Relaxed structures: Fe4PtNi3

Shear strain was applied to Fe4PtNi3 between [001] and [110]. The strain is the decrease of the right angle between them, in hundredths of a radian. Indices refer to the conventional cell of the ordered crystal (P4/mmm). On the tetragonal axes of the simpler crystal in which Ni and Pt aren't told apart, [001] is of the type <001> and [110] is of the type <100>. Only the atoms relaxed in the strained cells.

Fe4PtNi3 (P4/mmm), +2.25% shear strain between [001] and [110], spin-polarized, relaxed in PBEsol (VASP):
{"group": "C2/m", "cell": {"a": 5.047, "b": 5.046, "c": 7.198, "beta": 91.29}, "sites": [["Fe", "8j", 0.25, 0.2507, 0.2601], ["Ni", "2b", 0, 0.5, 0], ["Ni", "2c", 0, 0, 0.5], ["Ni", "2d", 0, 0.5, 0.5], ["Pt", "2a", 0, 0, 0]]}

Fe4PtNi3 (P4/mmm), +4.5% shear strain between [001] and [110], spin-polarized, relaxed in PBEsol (VASP):
{"group": "C2/m", "cell": {"a": 5.048, "b": 5.046, "c": 7.2, "beta": 92.58}, "sites": [["Fe", "8j", 0.2499, 0.2514, 0.2602], ["Ni", "2b", 0, 0.5, 0], ["Ni", "2c", 0, 0, 0.5], ["Ni", "2d", 0, 0.5, 0.5], ["Pt", "2a", 0, 0, 0]]}

Fe4PtNi3 (P4/mmm), +6.75% shear strain between [001] and [110], spin-polarized, relaxed in PBEsol (VASP):
{"group": "C2/m", "cell": {"a": 5.049, "b": 5.046, "c": 7.202, "beta": 93.87}, "sites": [["Fe", "8j", 0.2498, 0.252, 0.2603], ["Ni", "2b", 0, 0.5, 0], ["Ni", "2c", 0, 0, 0.5], ["Ni", "2d", 0, 0.5, 0.5], ["Pt", "2a", 0, 0, 0]]}
